Rb5CuO2Te (P4/mmm)

Rb5CuO2Te was built from Cs5AgO2Te (P4/mmm) by replacing Cs by Rb, then replacing Ag by Cu.

Our DFT code relaxed the cell in HSE06, with our DFT code's soft PAW datasets, plane waves to 420 eV, Gaussian smearing of 0.02 eV. That geometry also served for LAK (VASP). A copy was also relaxed with r2SCAN (our DFT code) and the machine-learned potential SevenNet-l3i5.

Computing times, on virtual CPUs of a shared AMD EPYC server
Method | k-points | One run
HSE06 (our DFT code) | 4×4×3 | 42 s on 2 CPUs
r2SCAN (our DFT code) | 4×4×3 | 37 s on 1 CPU
LAK (VASP) | 4×4×3 | not given
mBEEF (VASP) | 4×4×3 | not given
HISS (our DFT code) | 3×3×2 | 61 s on 1 CPU
SevenNet-l3i5 | n/a | under 1 s on 1 CPU
One run is the wall time to compute the 9-atom cell from scratch, at fixed geometry with those k-points, plus any analysis of its bands, orbitals and charges, which differs between methods. Semilocal runs correct the energies, forces and stresses of HISS (our DFT code) for a coarse k-mesh, and a single run's time leaves them out.

Spin-orbit coupling is left out of the properties listed below, though the crystal holds Te.

The crystal is tetragonal (P4/mmm). Its primitive cell in fractional coordinates:
a, b, c = 5.67, 5.67, 9.275 Å; α, β, γ = 90°, 90°, 90°
O 0 0 0.3066
O 0 0 0.6934
Cu 0 0 0.5
Te 0.5 0.5 0
Rb 0 0 0
Rb 0 0.5 0.2685
Rb 0 0.5 0.7315
Rb 0.5 0 0.2685
Rb 0.5 0 0.7315

Property | Method and value
Band gap (eV) | HSE06 gives 2.15, r2SCAN gives 1.10, LAK gives 1.01
Formation energy (eV/atom) | HSE06 gives −1.061, r2SCAN gives −1.190, SevenNet-l3i5 gives −1.056
Volume per atom (Å³) | HSE06 gives 33.14, r2SCAN gives 32.82, SevenNet-l3i5 gives 33.65
Bulk modulus (GPa) | SevenNet-l3i5 gives 19
Harmonic-mean electron mass (m_e) | r2SCAN gives 0.621, LAK gives 0.684
Shear modulus (GPa) | SevenNet-l3i5 gives 8
Debye temperature from elasticity (K) | SevenNet-l3i5 gives 152
Highest TO phonon at Γ (cm⁻¹) | HSE06 gives 617, r2SCAN gives 622, SevenNet-l3i5 gives 609

In HSE06 the gap is nearly direct.

At 0 K, HSE06 finds no imaginary vibration at the zone centre.